Relaxed structures: TiNbCN

In TiNbCN, every Nb atom was replaced by V or W. Each began in the structure of TiNbCN, and the atoms and the lattice relaxed within its symmetry.

TiWCN (R3m), held on the lattice of TiNbCN, relaxed in PBE (GPAW):
{"group": "R3m", "cell": {"a": 3.085, "c": 15.252}, "sites": [["C", "3a", 0, 0, 0.9988], ["N", "3a", 0, 0, 0.5], ["Ti", "3a", 0, 0, 0.2572], ["W", "3a", 0, 0, 0.7441]]}
